Relaxed structures: NaNO2

The amount of C in NaNO2 was varied, by putting it in place of one N atom in cells of 32 and 16 atoms. In each cell the atoms and the lattice relaxed.

C substituting for N in NaNO2 (Imm2), 12.5% C, spin-polarized, relaxed in r2SCAN (VASP):
{"group": "Fmm2", "cell": {"a": 10.767, "b": 13.845, "c": 11.036}, "sites": [["C", "4a", 0, 0, 0.9541], ["N", "4a", 0, 0, 0.4355], ["N", "8c", 0, 0.2493, 0.4379], ["N", "16e", 0.2489, 0.1252, 0.6877], ["Na", "4a", 0, 0, 0.2071], ["Na", "4a", 0, 0, 0.699], ["Na", "8c", 0, 0.2492, 0.2058], ["Na", "16e", 0.2491, 0.1251, 0.956], ["O", "8d", 0.0987, 0, 0.4978], ["O", "8d", 0.1053, 0, 0.0003], ["O", "16e", 0.0987, 0.2495, 0.5002], ["O", "16e", 0.1502, 0.1249, 0.7502], ["O", "16e", 0.1523, 0.1248, 0.25]]}

C substituting for N in NaNO2 (Imm2), 12.5% C, spin-polarized, relaxed in PBE (VASP):
{"group": "Fmm2", "cell": {"a": 10.941, "b": 14.55, "c": 11.275}, "sites": [["C", "4a", 0, 0, 0.9527], ["N", "4a", 0, 0, 0.4368], ["N", "8c", 0, 0.2493, 0.4384], ["N", "16e", 0.2493, 0.1247, 0.688], ["Na", "4a", 0, 0, 0.2107], ["Na", "4a", 0, 0, 0.7005], ["Na", "8c", 0, 0.2497, 0.2073], ["Na", "16e", 0.2492, 0.1249, 0.9572], ["O", "8d", 0.0978, 0, 0.4979], ["O", "8d", 0.1045, 0, 0.9975], ["O", "16e", 0.0978, 0.2496, 0.4995], ["O", "16e", 0.1515, 0.1252, 0.7493], ["O", "16e", 0.1528, 0.1242, 0.2492]]}

C substituting for N in NaNO2 (Imm2), 25% C, spin-polarized, relaxed in r2SCAN (VASP) (doubtful):
16
Lattice="-5.3839 -3.4657 0 5.3839 -3.4657 0 0 -3.4657 5.5435" pbc="T T T"
N -2.692 -5.198 2.08
N 2.692 -5.198 2.08
Na 0 -3.466 2.213
Na 0 -6.931 2.292
O -3.755 -5.199 2.768
O -1.629 -5.198 2.768
O 1.629 -5.198 2.768
O 3.755 -5.199 2.768
N 0 -6.931 4.835
C 0 -3.466 5.032
Na -2.692 -5.198 5.055
Na 2.692 -5.198 5.055
O -4.249 -6.931 5.541
O -1.062 -6.931 5.522
O 1.062 -6.931 5.522
O 4.249 -6.931 5.541

C substituting for N in NaNO2 (Imm2), 25% C, spin-polarized, relaxed in PBE (VASP):
16
Lattice="-5.4681 -3.6329 0 5.4681 -3.6329 0 0 -3.6329 5.6719" pbc="T T T"
N -2.734 -5.449 2.132
N 2.734 -5.449 2.132
Na 0 -3.633 2.274
Na 0 -7.266 2.394
O -1.663 -5.46 2.823
O 1.663 -5.46 2.823
O -3.805 -5.439 2.823
O 3.805 -5.439 2.823
N 0 -7.266 4.962
C 0 -3.633 5.133
Na -2.734 -5.449 5.188
Na 2.734 -5.449 5.188
O -4.325 -7.266 5.638
O 4.325 -7.266 5.638
O -1.07 -7.266 5.651
O 1.07 -7.266 5.651
